Relaxed structures: MgY3Ga2

In MgY3Ga2, every Ga atom was replaced by Al or Sn. Each began in the structure of MgY3Ga2, and the atoms and the lattice relaxed within its symmetry.

MgY3Ga2 (P4/mmm), relaxed in PBEsol (our DFT code):
{"group": "P4/mmm", "cell": {"a": 3.58, "c": 10.925}, "sites": [["Ga", "2h", 0.5, 0.5, 0.1645], ["Mg", "1d", 0.5, 0.5, 0.5], ["Y", "1a", 0, 0, 0], ["Y", "2g", 0, 0, 0.3175]]}

MgY3Ga2 (P4/mmm), relaxed in vdW-DF-cx (VASP):
{"group": "P4/mmm", "cell": {"a": 3.587, "c": 10.926}, "sites": [["Ga", "2h", 0.5, 0.5, 0.1647], ["Mg", "1d", 0.5, 0.5, 0.5], ["Y", "1a", 0, 0, 0], ["Y", "2g", 0, 0, 0.3179]]}

MgY3Ga2 (P4/mmm), relaxed in vdW-DF2 (VASP):
{"group": "P4/mmm", "cell": {"a": 3.695, "c": 11.191}, "sites": [["Ga", "2h", 0.5, 0.5, 0.1682], ["Mg", "1d", 0.5, 0.5, 0.5], ["Y", "1a", 0, 0, 0], ["Y", "2g", 0, 0, 0.3241]]}

MgY3Ga2 (P4/mmm), relaxed in HSE06 (our DFT code):
{"group": "P4/mmm", "cell": {"a": 3.64, "c": 10.927}, "sites": [["Ga", "2h", 0.5, 0.5, 0.1671], ["Mg", "1d", 0.5, 0.5, 0.5], ["Y", "1a", 0, 0, 0], ["Y", "2g", 0, 0, 0.3211]]}

MgY3Al2 (P4/mmm), relaxed in PBEsol (our DFT code):
{"group": "P4/mmm", "cell": {"a": 3.601, "c": 11.043}, "sites": [["Al", "2h", 0.5, 0.5, 0.1636], ["Mg", "1d", 0.5, 0.5, 0.5], ["Y", "1a", 0, 0, 0], ["Y", "2g", 0, 0, 0.3211]]}

MgY3Al2 (P4/mmm), relaxed in vdW-DF2 (VASP):
{"group": "P4/mmm", "cell": {"a": 3.685, "c": 11.227}, "sites": [["Al", "2h", 0.5, 0.5, 0.1657], ["Mg", "1d", 0.5, 0.5, 0.5], ["Y", "1a", 0, 0, 0], ["Y", "2g", 0, 0, 0.3237]]}

MgY3Al2 (P4/mmm), relaxed in HSE06 (our DFT code):
{"group": "P4/mmm", "cell": {"a": 3.652, "c": 11.045}, "sites": [["Al", "2h", 0.5, 0.5, 0.165], ["Mg", "1d", 0.5, 0.5, 0.5], ["Y", "1a", 0, 0, 0], ["Y", "2g", 0, 0, 0.3227]]}

MgY3Sn2 (P4/mmm), unstable to distortion according to a learned potential, relaxed in PBEsol (our DFT code):
{"group": "P4/mmm", "cell": {"a": 3.762, "c": 10.957}, "sites": [["Mg", "1d", 0.5, 0.5, 0.5], ["Sn", "2h", 0.5, 0.5, 0.1744], ["Y", "1a", 0, 0, 0], ["Y", "2g", 0, 0, 0.3361]]}

MgY3Sn2 (P4/mmm), unstable to distortion according to a learned potential, relaxed in vdW-DF-cx (VASP):
{"group": "P4/mmm", "cell": {"a": 3.773, "c": 10.941}, "sites": [["Mg", "1d", 0.5, 0.5, 0.5], ["Sn", "2h", 0.5, 0.5, 0.1744], ["Y", "1a", 0, 0, 0], ["Y", "2g", 0, 0, 0.336]]}

MgY3Sn2 (P4/mmm), unstable to distortion according to a learned potential, relaxed in vdW-DF2 (VASP):
{"group": "P4/mmm", "cell": {"a": 3.901, "c": 11.208}, "sites": [["Mg", "1d", 0.5, 0.5, 0.5], ["Sn", "2h", 0.5, 0.5, 0.1761], ["Y", "1a", 0, 0, 0], ["Y", "2g", 0, 0, 0.3394]]}

MgY3Sn2 (P4/mmm), unstable to distortion according to a learned potential, relaxed in HSE06 (our DFT code):
{"group": "P4/mmm", "cell": {"a": 3.821, "c": 11.034}, "sites": [["Mg", "1d", 0.5, 0.5, 0.5], ["Sn", "2h", 0.5, 0.5, 0.176], ["Y", "1a", 0, 0, 0], ["Y", "2g", 0, 0, 0.3364]]}

MgY3Sn2 (P4/mmm), held on the lattice of MgY3Ga2, relaxed in r2SCAN (our DFT code):
{"group": "P4/mmm", "cell": {"a": 3.63, "c": 11.0}, "sites": [["Mg", "1d", 0.5, 0.5, 0.5], ["Sn", "2h", 0.5, 0.5, 0.1755], ["Y", "1a", 0, 0, 0], ["Y", "2g", 0, 0, 0.3397]]}

MgY3Sn2 (P4/mmm), held on the lattice of MgY3Ga2, relaxed in PBEsol (our DFT code):
{"group": "P4/mmm", "cell": {"a": 3.58, "c": 10.925}, "sites": [["Mg", "1d", 0.5, 0.5, 0.5], ["Sn", "2h", 0.5, 0.5, 0.1748], ["Y", "1a", 0, 0, 0], ["Y", "2g", 0, 0, 0.3399]]}

MgY3Sn2 (P4/mmm), held on the lattice of MgY3Ga2, relaxed in vdW-DF2 (VASP):
{"group": "P4/mmm", "cell": {"a": 3.695, "c": 11.191}, "sites": [["Mg", "1d", 0.5, 0.5, 0.5], ["Sn", "2h", 0.5, 0.5, 0.1761], ["Y", "1a", 0, 0, 0], ["Y", "2g", 0, 0, 0.3426]]}

MgY3Sn2 (P4/mmm), held on the lattice of MgY3Ga2, relaxed in HSE06 (our DFT code):
{"group": "P4/mmm", "cell": {"a": 3.641, "c": 10.922}, "sites": [["Mg", "1d", 0.5, 0.5, 0.5], ["Sn", "2h", 0.5, 0.5, 0.1758], ["Y", "1a", 0, 0, 0], ["Y", "2g", 0, 0, 0.3398]]}
